Relaxed structures: HgTe

In HgTe, one Te atom in 12 was replaced by Se or Bi. All runs used one cell of 24 atoms, in which the atoms and the lattice relaxed.

Se substituting for Te in HgTe (P3121), 1 in 12, relaxed in PBEsol (VASP):
24
Lattice="8.9721 0.0301 -0.0155 -4.46 7.7851 0.0155 -0.0169 0.0098 10.1514" pbc="T T T"
Hg 0.784 1.357 0
Hg 5.274 1.389 0.02
Hg 3.067 5.311 0
Te -1.202 2.119 1.722
Te 3.245 2.144 1.707
Te 1.026 5.962 1.723
Te 5.522 6.042 1.663
Hg 2.887 0.066 3.44
Hg 0.729 3.842 3.435
Hg 5.161 3.924 3.364
Hg 2.916 7.802 3.378
Te 5.523 1.801 5.061
Se 1.072 1.876 5.076
Te -1.219 5.693 5.091
Te 3.276 5.693 5.076
Hg -1.403 2.543 6.711
Hg 2.946 2.563 6.717
Hg 0.801 6.442 6.788
Hg 5.281 6.436 6.774
Te 2.419 0.028 8.43
Te 0.217 3.893 8.444
Te 4.633 3.879 8.428
Te 2.454 7.813 8.489
Hg -1.451 5.272 10.131

Bi substituting for Te in HgTe (P3121), 1 in 12, relaxed in PBEsol (VASP):
24
Lattice="8.9971 0.0338 0.0101 -4.4693 7.8086 -0.0101 0.011 -0.0063 10.1921" pbc="T T T"
Hg 0.788 1.364 0
Hg 5.315 1.439 0.035
Hg 3.067 5.312 0
Te 3.249 2.139 1.726
Te 7.769 2.166 1.699
Te -3.431 6.022 1.703
Te 1.039 6.071 1.677
Hg 7.38 0.032 3.392
Hg 0.814 3.919 3.405
Hg 5.174 3.921 3.383
Hg -1.62 7.802 3.404
Bi 0.985 1.694 5.096
Te 5.523 1.813 5.098
Te -1.18 5.683 5.094
Te 3.308 5.718 5.096
Hg 7.578 2.492 6.788
Hg 2.998 2.657 6.787
Hg -3.651 6.401 6.8
Hg 0.819 6.435 6.809
Te 6.942 0.033 8.489
Te 0.239 3.877 8.466
Te 4.749 3.929 8.515
Te -1.998 7.804 8.493
Hg -1.4 5.316 10.157
